Relaxed structures: Nb4NiP

Films of Nb4NiP with (101) faces were cut to different thicknesses. Each has the bulk's composition, and bare surfaces. The in-plane lattice was held at the bulk's, and all atoms relaxed.

Nb4NiP (P4/mcc), relaxed in r2SCAN:
{"group": "P4/mcc", "cell": {"a": 6.147, "c": 4.955}, "sites": [["Nb", "8m", 0.1619, 0.338, 0], ["Ni", "2a", 0, 0, 0.25], ["P", "2c", 0.5, 0.5, 0.25]]}

Nb4NiP (P4/mcc), relaxed in PBEsol:
{"group": "P4/mcc", "cell": {"a": 6.09, "c": 4.938}, "sites": [["Nb", "8m", 0.1622, 0.3393, 0], ["Ni", "2a", 0, 0, 0.25], ["P", "2c", 0.5, 0.5, 0.25]]}

The (101) surface of Nb4NiP (P4/mcc), 3.8 Å film, relaxed in r2SCAN:
12
Lattice="6.1467 0 0 0 7.8953 0 0 0 15.6031" pbc="T T F"
P 3.054 3.265 6.473
Nb 1.028 4.773 6.739
Nb 3.991 0.795 6.759
Ni 6.141 7.143 6.849
Nb 3.987 5.492 7.341
Nb 1.108 1.713 7.461
Nb 5.039 3.051 8.142
Nb 2.16 7.167 8.262
Nb 2.156 3.969 8.844
Ni 0.006 5.517 8.754
Nb 5.119 7.886 8.865
P 3.092 1.499 9.13

The (101) surface of Nb4NiP (P4/mcc), 3.8 Å film, relaxed in PBEsol:
12
Lattice="6.0896 0 0 0 7.8401 0 0 0 15.6031" pbc="T T F"
P 3.037 3.234 6.501
Nb 1.015 4.726 6.741
Nb 3.938 0.785 6.759
Ni 6.079 7.088 6.842
Nb 3.953 5.459 7.342
Nb 1.086 1.705 7.45
Nb 5.004 3.026 8.153
Nb 2.137 7.112 8.261
Nb 2.151 3.945 8.844
Ni 0.011 5.483 8.761
Nb 5.074 0.004 8.863
P 3.052 1.496 9.102

The (101) surface of Nb4NiP (P4/mcc), 5.8 Å film, relaxed in r2SCAN:
18
Lattice="6.1467 0 0 0 7.8953 0 0 0 17.5208" pbc="T T F"
P 3.041 3.367 6.538
Nb 4.172 0.789 6.704
Nb 0.932 4.831 6.69
Ni 6.109 7.17 6.89
Nb 3.982 5.626 7.242
Nb 1.064 1.698 7.264
Nb 5.129 3.116 8.302
Nb 2.139 7.144 8.483
P 3.108 1.599 8.76
Ni 6.121 5.547 8.76
Nb 2.139 3.95 9.038
Nb 5.129 0.083 9.219
Nb 1.064 1.5 10.257
Nb 3.982 5.468 10.279
Ni 6.109 3.924 10.631
Nb 4.172 2.409 10.817
Nb 0.932 6.262 10.831
P 3.041 7.727 10.983

The (101) surface of Nb4NiP (P4/mcc), 5.8 Å film, relaxed in PBEsol:
18
Lattice="6.0896 0 0 0 7.8401 0 0 0 17.5208" pbc="T T F"
P 3.035 3.304 6.594
Nb 4.104 0.781 6.716
Nb 0.94 4.75 6.702
Ni 6.057 7.11 6.889
Nb 1.045 1.689 7.26
Nb 3.944 5.576 7.261
Nb 5.088 3.092 8.313
Nb 2.114 7.09 8.474
P 3.059 1.588 8.76
Ni 6.071 5.508 8.76
Nb 2.114 3.926 9.047
Nb 5.088 0.084 9.208
Nb 1.045 1.487 10.261
Nb 3.944 5.44 10.26
Ni 6.057 3.907 10.632
Nb 4.104 2.395 10.805
Nb 0.94 6.267 10.819
P 3.035 7.712 10.926

The (101) surface of Nb4NiP (P4/mcc), 7.7 Å film, relaxed in r2SCAN:
24
Lattice="6.1467 0 0 0 7.8953 0 0 0 19.4385" pbc="T T F"
P 3.036 3.371 6.527
Nb 4.145 0.819 6.695
Nb 0.89 4.78 6.709
Ni 6.122 7.162 6.846
Nb 4.022 5.604 7.249
Nb 1.06 1.719 7.253
Nb 5.126 3.149 8.274
Nb 2.087 7.136 8.43
P 3.087 1.631 8.783
Ni 6.132 5.555 8.804
Nb 2.122 3.997 9.027
Nb 5.149 0.055 9.109
Nb 0.998 1.578 10.329
Nb 4.025 5.531 10.411
Ni 0.014 3.973 10.634
P 3.059 0.002 10.655
Nb 4.06 2.392 11.009
Nb 1.021 6.379 11.165
Nb 2.125 3.924 12.19
Nb 5.086 7.809 12.185
Ni 0.025 2.366 12.593
Nb 2.002 0.813 12.744
Nb 5.257 4.749 12.729
P 3.11 6.157 12.911

The (101) surface of Nb4NiP (P4/mcc), 7.7 Å film, relaxed in PBEsol:
24
Lattice="6.0896 0 0 0 7.8401 0 0 0 19.4385" pbc="T T F"
P 3.028 3.318 6.585
Nb 4.082 0.809 6.714
Nb 0.899 4.718 6.728
Ni 6.066 7.107 6.862
Nb 1.046 1.704 7.265
Nb 3.978 5.563 7.268
Nb 5.086 3.126 8.289
Nb 2.068 7.086 8.435
P 3.052 1.625 8.788
Ni 6.078 5.52 8.807
Nb 2.104 3.967 9.045
Nb 5.1 0.06 9.116
Nb 0.989 1.562 10.322
Nb 3.985 5.495 10.393
Ni 0.012 3.942 10.632
P 3.037 7.837 10.651
Nb 4.021 2.375 11.003
Nb 1.004 6.335 11.149
Nb 2.111 3.899 12.17
Nb 5.044 7.757 12.174
Ni 0.024 2.354 12.577
Nb 2.007 0.813 12.725
Nb 5.19 4.744 12.71
P 3.062 6.143 12.853
